La2NiSn3 (Pmm2)

La2NiSn3 was built from La2NiGe3 (Pmm2) by replacing Ge by Sn.

How was it computed?
Structure relaxed by r2SCAN in a DFT program. Relaxed separately: the hybrid HSE06.

Computing times, on virtual CPUs of a shared AMD EPYC server
Method | k-points | One run
r2SCAN | 9×9×5 | 1.7 min on 1 CPU
r2SCAN+rVV10 | 9×9×5 | 1.8 min on 4 CPUs
HSE06 | 7×7×4 | 91 s on 4 CPUs
HSEsol | 7×7×4 | 90 s on 4 CPUs
One run is the wall time to compute the 6-atom cell from scratch, at fixed geometry with those k-points, plus any analysis of its bands, orbitals and charges, which differs between methods.

A machine-learned potential finds that this structure, once disturbed, distorts and gains at least 6 meV per atom. The properties listed below are for a state with no moment on Ni. The plasma energy is the unscreened one, from the bands' slopes on the Fermi surface, which was sampled on a fine grid of its own, and not on the k-mesh. It is not the plasmon's energy, which is shifted by transitions between bands. Among metals that have been measured, Drude fits to optical data mostly come within 10% of such values for simple and noble metals. They are up to about 40% lower for transition metals and their compounds, and lower still for strongly correlated ones. The mean over directions is a root mean square. The product ρλ of resistivity and mean free path follows from the Fermi surface alone, which was sampled on a fine grid of its own, and not on the k-mesh. It assumes one mean free path λ for all electrons, and gives neither ρ nor λ by itself. The smaller it is, the less resistivity a thin film's or wire's surfaces add. As a guide to real films it is rough: among metals that have been measured, fits to resistivity against thickness match it for some, and are larger for most, at times tenfold. The mean over directions is a harmonic one. HSE06 tends to make a metal's bands too wide and its moments too large, so a GGA is often nearer to measurement.

What does the calculation predict?
Property | Method and value
Formation energy (eV/atom) | r2SCAN gives −0.693, HSE06 gives −0.729
Volume per atom (Å³) | r2SCAN gives 27.14, HSE06 gives 26.83
Drude plasma energy (mean over directions), in eV | r2SCAN gives 2.03
Resistivity times mean free path, ρλ (mean over directions), in 10⁻¹⁶ Ω m² | r2SCAN gives 42.6

It has no band gap in r2SCAN. It has none in HSE06 or HSEsol either.

What is known of its stability?
At 0 K, PBEsol in a DFT program finds a vibration that is very soft or unstable, though HSE06 finds no imaginary vibration at the zone centre.

Where are the atoms?
The crystal is orthorhombic (Pmm2). Its primitive cell in extended XYZ format, in Å:
6
Lattice="4.626 0 0 0 4.4823 0 0 0 7.852" pbc="T T T"
Ni 0 2.241 2.411
Sn 0 2.241 4.898
Sn 2.313 2.241 1.528
Sn 2.313 2.241 6.548
La 0 0 0.127
La 2.313 0 3.925